Relaxed structures: GaNbO4

In GaNbO4, every Ga atom was replaced by B or Al. Each began in the structure of GaNbO4, and the atoms and the lattice relaxed within its symmetry.

GaNbO4 (F-43m), relaxed in BLYP (VASP):
{"group": "F-43m", "cell": {"a": 8.572}, "sites": [["Ga", "4a", 0, 0, 0], ["Nb", "4d", 0.25, 0.25, 0.75], ["O", "16e", 0.125, 0.125, 0.875]]}

GaNbO4 (F-43m), relaxed in MS2 (GPAW):
{"group": "F-43m", "cell": {"a": 8.502}, "sites": [["Ga", "4a", 0, 0, 0], ["Nb", "4c", 0.25, 0.25, 0.25], ["O", "16e", 0.1262, 0.1262, 0.1262]]}

BNbO4 (F-43m), relaxed in BLYP (VASP):
{"group": "F-43m", "cell": {"a": 7.685}, "sites": [["B", "4a", 0, 0, 0], ["Nb", "4c", 0.25, 0.25, 0.25], ["O", "16e", 0.1108, 0.1108, 0.1108]]}

BNbO4 (F-43m), relaxed in SOGGA11 (VASP):
{"group": "F-43m", "cell": {"a": 7.608}, "sites": [["B", "4a", 0, 0, 0], ["Nb", "4d", 0.25, 0.25, 0.75], ["O", "16e", 0.1111, 0.1111, 0.8889]]}

BNbO4 (F-43m), relaxed in MS2 (GPAW):
{"group": "F-43m", "cell": {"a": 7.571}, "sites": [["B", "4a", 0, 0, 0], ["Nb", "4d", 0.25, 0.25, 0.75], ["O", "16e", 0.1112, 0.1112, 0.8888]]}

AlNbO4 (F-43m), relaxed in SOGGA11 (VASP):
{"group": "F-43m", "cell": {"a": 8.297}, "sites": [["Al", "4a", 0, 0, 0], ["Nb", "4d", 0.25, 0.25, 0.75], ["O", "16e", 0.1222, 0.1222, 0.8778]]}

AlNbO4 (F-43m), relaxed in MS2 (GPAW):
{"group": "F-43m", "cell": {"a": 8.27}, "sites": [["Al", "4a", 0, 0, 0], ["Nb", "4c", 0.25, 0.25, 0.25], ["O", "16e", 0.1226, 0.1226, 0.1226]]}

AlNbO4 (F-43m), held on the lattice of GaNbO4, relaxed in HSE06 (VASP):
{"group": "F-43m", "cell": {"a": 8.411}, "sites": [["Al", "4a", 0, 0, 0], ["Nb", "4c", 0.25, 0.25, 0.25], ["O", "16e", 0.123, 0.123, 0.123]]}

AlNbO4 (F-43m), held on the lattice of GaNbO4, relaxed in PBEsol (Quantum ESPRESSO):
{"group": "F-43m", "cell": {"a": 8.428}, "sites": [["Al", "4a", 0, 0, 0], ["Nb", "4d", 0.25, 0.25, 0.75], ["O", "16e", 0.1228, 0.1228, 0.8772]]}

AlNbO4 (F-43m), held on the lattice of GaNbO4, relaxed in r2SCAN (VASP):
{"group": "F-43m", "cell": {"a": 8.443}, "sites": [["Al", "4a", 0, 0, 0], ["Nb", "4d", 0.25, 0.25, 0.75], ["O", "16e", 0.1226, 0.1226, 0.8774]]}

AlNbO4 (F-43m), held on the lattice of GaNbO4, relaxed in BLYP (VASP):
{"group": "F-43m", "cell": {"a": 8.572}, "sites": [["Al", "4a", 0, 0, 0], ["Nb", "4c", 0.25, 0.25, 0.25], ["O", "16e", 0.1228, 0.1228, 0.1228]]}

AlNbO4 (F-43m), held on the lattice of GaNbO4, relaxed in SOGGA11 (VASP):
{"group": "F-43m", "cell": {"a": 8.479}, "sites": [["Al", "4a", 0, 0, 0], ["Nb", "4c", 0.25, 0.25, 0.25], ["O", "16e", 0.1231, 0.1231, 0.1231]]}

AlNbO4 (F-43m), held on the lattice of GaNbO4, relaxed in MS2 (GPAW):
{"group": "F-43m", "cell": {"a": 8.502}, "sites": [["Al", "4a", 0, 0, 0], ["Nb", "4d", 0.25, 0.25, 0.75], ["O", "16e", 0.1235, 0.1235, 0.8765]]}
